Relaxed structures: BaPtAs2

In BaPtAs2, every Ba atom was replaced by Ca, Sr or Eu. Each began in the structure of BaPtAs2, and the atoms and the lattice relaxed within its symmetry.

BaPtAs2 (Cmcm), unstable to distortion according to a learned potential, relaxed in PBEsol (VASP):
{"group": "Cmcm", "cell": {"a": 4.642, "b": 17.039, "c": 4.61}, "sites": [["As", "4c", 0, 0.2511, 0.25], ["As", "4c", 0, 0.4611, 0.75], ["Ba", "4c", 0, 0.1052, 0.75], ["Pt", "4c", 0, 0.3129, 0.75]]}

CaPtAs2 (Cmcm), held on the lattice of BaPtAs2, relaxed in PBEsol (VASP):
{"group": "Cmcm", "cell": {"a": 4.642, "b": 17.04, "c": 4.61}, "sites": [["As", "4c", 0, 0.2519, 0.25], ["As", "4c", 0, 0.4641, 0.75], ["Ca", "4c", 0, 0.1114, 0.75], ["Pt", "4c", 0, 0.3166, 0.75]]}
